Fe6Co6NiPd (Amm2)

Fe6Co6NiPd was modelled from Fe3Co3Pd (Imm2; itself made from Co by substitution) by replacing 50% of the Pd by Ni in an ordered pattern.

VASP relaxed the cell in PBEsol, with PBE PAW potentials (Fe, Co, Ni, Pd), a 450 eV cutoff, Gaussian smearing of 0.1 eV. That geometry also served for r2SCAN (VASP). A copy was also relaxed with the machine-learned potential PET-OMat-S.

Computing times, on virtual CPUs of a shared Intel Xeon server
Method | k-points | One run
PBEsol (VASP) | 9×9×9 | 16 min on 16 CPUs
r2SCAN (VASP) | 9×9×9 | 33 min on 16 CPUs
PET-OMat-S | n/a | under 1 s on 1 CPU
One run is the wall time to compute the 14-atom cell from scratch, at fixed geometry with those k-points, plus any analysis of its bands, orbitals and charges, which differs between methods.

The density of states is a broadened average over interpolated bands, and can be 20% or more from the value at the Fermi level itself. The spins were started parallel, and another order may lie lower.

Orthorhombic, Amm2 (No. 38), with a = 3.896 Å, b = 3.896 Å, c = 20.685 Å
Fe 2a (0, 0, 0.0024), 2b (1/2, 0, 0.5024), 2b (1/2, 0, 0.9306), 2a (0, 0, 0.4309), 2a (0, 0, 0.7064), 2b (1/2, 0, 0.2064)
Co 2a (0, 0, 0.8660), 2b (1/2, 0, 0.3660), 2b (1/2, 0, 0.6402), 2a (0, 0, 0.1397), 2a (0, 0, 0.5687), 2b (1/2, 0, 0.0687)
Ni 2b (1/2, 0, 0.7855)
Pd 2a (0, 0, 0.2862)

At 0 K, PET-OMat-S finds no imaginary vibration in a supercell of 56 atoms. In PBEsol it is unstable against its elements.

Property | PBEsol | PET-OMat-S | r2SCAN
Formation energy (eV/atom) | 0.044 | 0.018 | n/a
Spin moment per atom (μB) | 1.91 | n/a | 2.07
Volume per atom (Å³) | 11.21 | 11.74 | n/a
Bulk modulus (GPa) | n/a | 174 | n/a
Density of states within 0.4 eV of E_F (states/eV per atom) | 0.97 | n/a | 0.58

It has no band gap in PBEsol, and the states at the Fermi level are mainly Co d and Fe d.